Relaxed structures: CoPt2Cu

Films of CoPt2Cu were cut with (10-10) or (11-20) faces. Each has the bulk's composition, and bare surfaces. The in-plane lattice was held at the bulk's, and all atoms relaxed.

CoPt2Cu (R-3m), spin-polarized, relaxed in PBEsol:
{"group": "R-3m", "cell": {"a": 2.69, "c": 25.374}, "sites": [["Co", "3a", 0, 0, 0], ["Cu", "3b", 0, 0, 0.5], ["Pt", "6c", 0, 0, 0.2511]]}

The (10-10) surface of CoPt2Cu (R-3m), 7.8 Å film, spin-polarized, relaxed in r2SCAN:
40
Lattice="2.7093 0 0 0 25.5828 0 0 0 19.9883" pbc="T T F"
Pt 1.355 10.399 6.437
Pt 1.355 23.392 6.609
Cu 1.355 4.124 6.708
Co 1.355 17.032 6.838
Pt 0 14.953 7.218
Pt 0 2.038 7.36
Co 0 8.468 7.352
Cu 0 21.305 7.36
Pt 1.355 6.359 7.87
Cu 1.355 12.788 7.879
Pt 1.355 19.2 7.999
Co 1.355 25.552 8.041
Pt 0 10.699 8.733
Cu 0 4.243 8.86
Co 0 17.063 8.885
Pt 0 23.498 8.926
Co 1.355 8.526 9.482
Pt 1.355 14.902 9.598
Pt 1.355 2.056 9.718
Cu 1.355 21.325 9.659
Pt 0 6.471 10.271
Cu 0 12.786 10.33
Pt 0 19.208 10.39
Co 0 0.002 10.506
Cu 1.355 4.285 11.128
Pt 1.355 10.612 11.062
Co 1.355 17.048 11.103
Pt 1.355 23.411 11.255
Co 0 8.558 11.948
Pt 0 14.911 11.989
Pt 0 2.168 12.118
Cu 0 21.322 12.109
Co 1.355 0.059 12.637
Pt 1.355 6.489 12.628
Cu 1.355 12.806 12.628
Pt 1.355 19.157 12.771
Co 0 17.078 13.15
Cu 0 4.404 13.28
Pt 0 10.718 13.379
Pt 0 23.712 13.551

The (10-10) surface of CoPt2Cu (R-3m), 7.8 Å film, spin-polarized, relaxed in PBEsol:
40
Lattice="2.6898 0 0 0 25.3735 0 0 0 19.9883" pbc="T T F"
Pt 1.345 10.309 6.427
Cu 1.345 4.058 6.749
Pt 1.345 23.277 6.671
Co 1.345 16.909 6.846
Pt 0 14.847 7.259
Pt 0 1.974 7.396
Co 0 8.397 7.396
Cu 0 21.167 7.377
Pt 1.345 6.311 7.87
Cu 1.345 12.688 7.86
Pt 1.345 19.064 7.993
Co 1.345 25.339 8.244
Pt 0 10.608 8.702
Co 0 16.945 8.836
Cu 0 4.194 8.866
Pt 0 23.266 8.977
Co 1.345 8.465 9.5
Pt 1.345 14.815 9.617
Pt 1.345 2.062 9.74
Cu 1.345 21.13 9.709
Pt 0 6.396 10.249
Cu 0 12.701 10.279
Pt 0 19.016 10.372
Co 0 25.366 10.488
Pt 1.345 10.565 11.011
Cu 1.345 4.263 11.123
Co 1.345 16.886 11.153
Pt 1.345 23.223 11.286
Co 0 8.493 11.744
Pt 0 14.767 11.995
Pt 0 2.147 12.118
Cu 0 21.143 12.128
Co 1.345 0.061 12.592
Pt 1.345 6.483 12.593
Cu 1.345 12.664 12.612
Pt 1.345 18.985 12.729
Co 0 16.922 13.142
Cu 0 4.4 13.24
Pt 0 10.554 13.317
Pt 0 23.523 13.561

The (11-20) surface of CoPt2Cu (R-3m), 13.4 Å film, spin-polarized, relaxed in r2SCAN:
40
Lattice="8.6699 0.0015 0 -0.8475 4.6156 0 0 0 25.104" pbc="T T F"
Pt 1.887 1.169 6.519
Pt 5.935 3.448 6.519
Cu 4.335 0.001 6.604
Co -0.424 2.308 6.773
Co 0 0 7.798
Pt 6.283 1.133 7.759
Cu 3.911 2.309 7.753
Pt 1.54 3.484 7.759
Cu 4.335 0.001 9.201
Pt 1.945 1.157 9.171
Co -0.424 2.308 9.217
Pt 5.877 3.46 9.171
Co 0 0 10.518
Pt 6.307 1.152 10.532
Cu 3.911 2.309 10.521
Pt 1.515 3.465 10.532
Cu 4.335 0.001 11.882
Pt 1.932 1.161 11.86
Co -0.424 2.308 11.879
Pt 5.891 3.456 11.86
Co 0 0 13.225
Pt 6.315 1.148 13.244
Cu 3.911 2.309 13.222
Pt 1.508 3.469 13.244
Cu 4.335 0.001 14.583
Pt 1.939 1.157 14.572
Co -0.424 2.308 14.586
Pt 5.884 3.46 14.572
Co 0 0 15.887
Pt 6.301 1.152 15.933
Cu 3.911 2.309 15.903
Pt 1.522 3.465 15.933
Pt 1.964 1.176 17.345
Co -0.424 2.308 17.306
Pt 5.859 3.441 17.345
Cu 4.335 0.001 17.351
Co 0 0 18.331
Cu 3.911 2.309 18.5
Pt 6.359 1.14 18.585
Pt 1.464 3.477 18.585

The (11-20) surface of CoPt2Cu (R-3m), 13.4 Å film, spin-polarized, relaxed in PBEsol:
40
Lattice="8.5992 0 0 -0.8413 4.5822 0 0 0 25.104" pbc="T T F"
Pt 1.862 1.155 6.57
Pt 5.896 3.427 6.57
Cu 4.3 0 6.66
Co -0.421 2.291 6.852
Pt 6.238 1.123 7.799
Cu 3.879 2.291 7.793
Pt 1.52 3.459 7.799
Co 0 0 7.907
Cu 4.3 0 9.24
Pt 1.925 1.153 9.202
Co -0.421 2.291 9.245
Pt 5.833 3.429 9.202
Co 0 0 10.527
Cu 3.879 2.291 10.539
Pt 6.266 1.145 10.554
Pt 1.492 3.437 10.554
Cu 4.3 0 11.895
Pt 1.909 1.147 11.863
Co -0.421 2.291 11.908
Pt 5.848 3.435 11.863
Co 0 0 13.196
Pt 6.269 1.144 13.241
Cu 3.879 2.291 13.209
Pt 1.489 3.438 13.241
Pt 1.912 1.146 14.55
Pt 5.846 3.436 14.55
Cu 4.3 0 14.565
Co -0.421 2.291 14.577
Co 0 0 15.859
Pt 6.254 1.138 15.902
Cu 3.879 2.291 15.864
Pt 1.504 3.444 15.902
Co -0.421 2.291 17.197
Cu 4.3 0 17.311
Pt 1.94 1.168 17.305
Pt 5.817 3.415 17.305
Co 0 0 18.252
Cu 3.879 2.291 18.444
Pt 6.317 1.136 18.534
Pt 1.441 3.446 18.534
